Eu4Rh7As6 (Im-3m)

The starting structure is that of Tb4Rh7Sb6 (Im-3m), with Tb replaced by Eu, and Sb replaced by As.

Method
VASP relaxed the atoms and the lattice in PBE+U, with PBE PAW potentials (As, Rh_pv, Eu), a 520 eV cutoff, Gaussian smearing of 0.1 eV, U = 6 eV on Eu f and 5×5×5 k-points along the computed cell's own vectors. The spins are collinear and spin–orbit coupling is left out, so no moment has an orbital part. An atom's moment is the part within a sphere round it, so the atoms' moments needn't add up to the cell's. In a test, a search of spin orders like the one below ended with antiparallel spins for three in four known antiferromagnets, and with parallel ones for seven in eight ferromagnets.

Computing times, on virtual CPUs of a shared server
Method | k-points | Work | Runs | Total CPU time
PBE+U (VASP) | 5×5×5 | 1 cell of 17 atoms, relaxed | 4 | 20 h
A total includes any relaxation, mostly from another method's geometry, and further runs for band edges, spin states, other properties or references, whose cells and meshes can differ.

The PBE+U formation energy is against the pure elements, each relaxed by the same method, and has no fitted corrections. In a test on known compounds, such values lay typically 0.05 eV per atom from measured enthalpies, and over 0.18 in one case of ten. It doesn't show whether the crystal is stable against other compounds.

Structure
The crystal is cubic (Im-3m). Its 17-atom cell in fractional coordinates:
a, b, c = 7.441, 7.441, 7.441 Å; α, β, γ = 109.47°, 109.47°, 109.47°
As 0.6711 0.6711 0
As 0.3289 0 0.3289
As 0 0.3289 0.3289
As 0.3289 0.3289 0
As 0.6711 0 0.6711
As 0 0.6711 0.6711
Rh 0 0 0
Rh 0.75 0.25 0.5
Rh 0.75 0.5 0.25
Rh 0.5 0.25 0.75
Rh 0.25 0.5 0.75
Rh 0.25 0.75 0.5
Rh 0.5 0.75 0.25
Eu 0 0 0.5
Eu 0 0.5 0
Eu 0.5 0 0
Eu 0.5 0.5 0.5

Spin moments in μB, in the same order of atoms:
PBE+U: −0.02 −0.02 −0.02 −0.02 −0.02 −0.02 −0.08 −0.03 −0.03 −0.03 −0.03 −0.03 −0.03 6.67 6.67 6.67 6.67

Results
Property | Method and value
Net spin moment of the 17-atom cell | PBE+U gives 27.59 μB
Formation energy | PBE+U gives −0.729 eV/atom
Volume | PBE+U gives 18.65 Å³ per atom

In PBE+U the state given has parallel spins, and no gap or one of under 0.1 eV. Its spins started with sizes of 7 μB on Eu. The crystal was first relaxed from a start with parallel spins, and two other patterns of signs were then tried at that geometry. The first state is the one given. The nearest other had antiparallel spins that don't cancel, with a net moment of 13.80 μB for this cell, and lay within 1 meV per atom of Eu of it, above or below. So small a difference leaves the true order open. The relaxation kept the symmetry of the atoms and their starting spins. Any distortions of under 0.02 Å were then averaged out.